Trigonal CaPbMg4S6O24 from first principles

This crystal was built from CaMg2S3O12 (P63/m) by replacing 50% of the Ca by Pb in an ordered pattern.

How was it computed?
The geometry is from r2SCAN (VASP, 520 eV cutoff) under symmetry constraints. Single-point runs followed with the hybrid HSE06 (VASP). Values from PBE (VASP) follow a separate relaxation.

Computing times, on virtual CPUs of a shared server
Method | k-points | One run
r2SCAN (VASP) | 3×3×3 | not given
r2SCAN (GPAW) | 3×3×3 | 31 min on 16 CPUs
PBE (VASP) | 3×3×3 | not given
LAK (VASP) | 3×3×3 | not given
HSE06 (VASP) | 2×2×2 | not given
One run is the wall time to compute the 36-atom cell from scratch, at fixed geometry with those k-points, plus any analysis of its bands, orbitals and charges, which differs between methods.

Spin-orbit coupling is left out of the properties listed below, though the crystal holds Pb. The formation energy's elemental references include the S8 molecule.

Where are the atoms?
The crystal is trigonal, P-3 (No. 147), with a = 8.357 Å, c = 7.476 Å. Its sites are O 6g (0.1266, 0.5267, 0.257), 6g (0.0408, 0.2083, 0.232), 6g (0.4379, 0.1461, 0.407), 6g (0.4551, 0.1399, 0.084); Mg 2d (1/3, 2/3, 0.458), 2d (1/3, 2/3, 0.057); S 6g (0.3693, 0.0335, 0.245); Pb 1b (0, 0, 1/2); Ca 1a (0, 0, 0).

What is known of its stability?
At 0 K, the machine-learned potential SevenNet-l3i5 finds no imaginary vibration at the zone centre. Its r2SCAN energy of mixing from CaMg2S3O12 and PbMg2S3O12 in the P63/m structure is −3 meV/atom.

What does the calculation predict?
Property | Method and value
Band gap (eV) | r2SCAN gives 5.61, HSE06 gives 6.57, PBE gives 4.90
Formation energy (eV/atom) | r2SCAN gives −2.129, PBE gives −1.929
Volume per atom (Å³) | r2SCAN gives 12.56, PBE gives 13.34
Harmonic-mean hole mass (m_e) | r2SCAN gives 5.49

In r2SCAN the gap is nearly direct; the valence edge is mainly O p; the conduction edge is mainly Pb p.